Relaxed structures: La3Ga3Al

One point defect at a time was put into La3Ga3Al: Al vacancy; Ga vacancy (next to 2 Ga); Al-on-La antisite (next to 2 Al, 6 Ga and 4 La). The perfect cell has 28 atoms. Its lattice was held, and the atoms relaxed.

A neutral Al vacancy in La3Ga3Al (P-1), 28-atom cell, relaxed in r2SCAN:
27
Lattice="5.6074 2.3227 0.0638 -5.6074 6.968 -0.0638 0.8695 -2.3227 13.783" pbc="T T T"
Ga 0.877 6.968 0.942
Ga 0.865 2.33 0.963
La -1.429 4.653 1.234
La 4.183 2.321 1.285
La -3.641 6.973 2.786
La 1.923 4.635 2.942
Ga -0.388 6.998 3.233
Ga -0.397 2.276 3.256
Al 1.169 2.284 5.305
La -1.111 4.629 5.298
Al 1.174 6.998 5.258
La 4.52 2.321 5.516
Ga 2.242 -0.021 6.042
Ga 2.005 4.665 6.346
Ga -1.244 6.943 7.51
Ga -1.255 2.307 7.579
La 1.936 2.238 8.429
La -3.782 4.761 8.37
Al -0.304 4.618 8.451
Ga 1.258 4.634 10.546
Ga 1.376 0.043 10.703
La 4.581 0.05 10.814
La -1.058 2.299 10.813
La -3.295 4.626 12.533
La 2.296 2.348 12.664
Ga -0.074 4.652 12.839
Ga -0.047 0.001 12.86

A neutral Al vacancy in La3Ga3Al (P-1), 28-atom cell, relaxed in PBEsol:
27
Lattice="5.4911 2.3014 0.171 -5.491 6.9037 -0.1709 1.1177 -2.3012 13.5175" pbc="T T T"
Ga 0.909 2.31 0.905
Ga 0.927 6.901 0.879
La -1.365 4.607 1.21
La 4.121 2.298 1.385
La -3.493 6.903 2.6
La 1.976 4.591 2.858
Ga -0.306 2.253 3.195
Ga -0.312 6.926 3.178
La -1.019 4.571 5.15
Al 1.198 6.925 5.242
Al 1.202 2.271 5.296
La 4.485 2.308 5.464
Ga 2.361 -0.015 5.906
Ga 2.112 4.621 6.245
Ga -0.991 6.895 7.336
Ga -0.995 2.261 7.414
La -3.463 4.712 8.15
La 2.213 2.255 8.348
Al -0.087 4.574 8.251
Ga 1.422 4.604 10.333
Ga 1.38 0.042 10.403
La -0.882 2.311 10.663
La 4.607 0.009 10.801
La -3.034 4.602 12.133
La 2.448 2.309 12.35
Ga 0.142 4.614 12.623
Ga 0.134 -0.007 12.656

A neutral Ga vacancy (next to 2 Ga) in La3Ga3Al (P-1), 28-atom cell, relaxed in r2SCAN:
27
Lattice="5.6074 2.3227 0.0638 -5.6074 6.968 -0.0638 0.8695 -2.3227 13.783" pbc="T T T"
Ga 0.893 6.953 0.927
Ga 0.847 2.327 0.977
La 4.207 2.328 1.287
La -1.43 4.644 1.25
La -3.762 6.967 2.868
La 1.819 4.645 2.96
Ga -0.475 2.315 3.248
Ga -0.493 6.976 3.216
La 4.318 2.315 5.344
La -1.284 4.651 5.274
Al 0.981 2.319 5.4
Al 1.008 6.973 5.358
Ga 1.988 0.001 6.3
Ga 1.95 4.648 6.335
Ga -1.071 2.33 7.468
Ga -1.093 6.963 7.48
Al -0.059 0.004 8.35
La -3.405 4.628 8.442
Al -0.085 4.645 8.399
La 2.229 2.345 8.517
Ga 1.392 -0.011 10.479
Ga 1.342 4.648 10.58
La -0.934 2.279 10.787
La 4.679 0.058 10.864
La -3.329 4.684 12.535
La 2.092 2.264 12.593
Ga -0.075 4.653 12.829

A neutral Ga vacancy (next to 2 Ga) in La3Ga3Al (P-1), 28-atom cell, relaxed in PBEsol:
27
Lattice="5.4911 2.3014 0.171 -5.491 6.9037 -0.1709 1.1177 -2.3012 13.5175" pbc="T T T"
Ga 0.98 2.322 0.863
Ga 0.988 6.881 0.871
La -1.296 4.566 1.194
La 4.223 2.343 1.353
La -3.519 6.907 2.648
La 1.932 4.602 2.879
Ga -0.359 6.911 3.131
Ga -0.323 2.295 3.157
La -1.088 4.604 5.161
Al 1.147 6.905 5.238
Al 1.141 2.302 5.265
La 4.404 2.297 5.338
Ga 2.089 -0.002 6.191
Ga 2.068 4.606 6.222
Ga -0.999 2.303 7.325
Ga -1.017 6.9 7.348
La -3.315 4.608 8.187
Al -0.057 -0.003 8.275
Al -0.049 4.606 8.277
La 2.178 2.298 8.364
Ga 1.412 -0.006 10.4
Ga 1.471 4.603 10.366
La -0.835 2.314 10.648
La 4.665 -0.009 10.83
La -2.983 4.623 12.148
La 2.426 2.281 12.303
Ga 0.192 4.596 12.633

A neutral Al-on-La antisite (next to 2 Al, 6 Ga and 4 La) in La3Ga3Al (P-1), 28-atom cell, relaxed in r2SCAN (doubtful: a reported test of magnetic order or of stability may not show what is said of it):
28
Lattice="5.6074 2.3227 0.0638 -5.6074 6.968 -0.0638 0.8695 -2.3227 13.783" pbc="T T T"
Ga 0.981 6.759 0.736
Ga 0.881 2.352 0.948
La -1.558 4.738 1.19
La 4.345 2.142 1.368
La 1.756 4.551 3.016
Al 1.64 0.959 3.09
Ga -4.336 5.365 3.055
Ga -0.636 2.4 3.181
La 4.337 2.202 5.188
La -1.526 4.627 5.209
Al 0.884 2.314 5.421
Al 0.873 6.819 5.54
Ga 1.845 -0.063 6.415
Ga 1.893 4.562 6.372
Ga -1.212 2.244 7.428
Ga -1.222 6.91 7.454
Al -0.243 -0.068 8.41
Al -0.203 4.572 8.359
La 2.096 2.248 8.512
La -3.495 4.581 8.482
Ga 1.23 -0.073 10.578
Ga 1.26 4.57 10.552
La 4.569 -0.072 10.906
La -1.039 2.25 10.877
La 2.32 2.193 12.541
La -3.316 4.623 12.496
Ga -0.043 4.608 12.799
Ga -0.088 -0.081 12.915

A neutral Al-on-La antisite (next to 2 Al, 6 Ga and 4 La) in La3Ga3Al (P-1), 28-atom cell, relaxed in PBEsol (doubtful: a reported test of magnetic order or of stability may not show what is said of it):
28
Lattice="5.4911 2.3014 0.171 -5.491 6.9037 -0.1709 1.1177 -2.3012 13.5175" pbc="T T T"
Ga 1.063 6.71 0.668
Ga 0.986 2.304 0.892
La -1.446 4.709 1.189
La 4.34 2.115 1.447
La 1.843 4.496 2.93
Ga -4.228 5.261 2.902
Al 1.739 0.898 3.089
Ga -0.524 2.366 3.118
La -1.373 4.62 5.048
La 4.341 2.177 5.169
Al 0.956 2.317 5.353
Al 0.957 6.749 5.483
Ga 2.029 4.522 6.236
Ga 1.949 -0.046 6.258
Ga -1.084 2.239 7.297
Ga -1.104 6.851 7.333
Al -0.111 -0.059 8.232
Al -0.068 4.539 8.179
La -3.297 4.55 8.23
La 2.176 2.231 8.374
Ga 1.411 4.531 10.331
Ga 1.352 -0.066 10.37
La -0.881 2.233 10.71
La 4.615 -0.073 10.843
La -3.007 4.587 12.109
La 2.504 2.167 12.244
Ga 0.198 4.565 12.566
Ga 0.14 -0.074 12.716
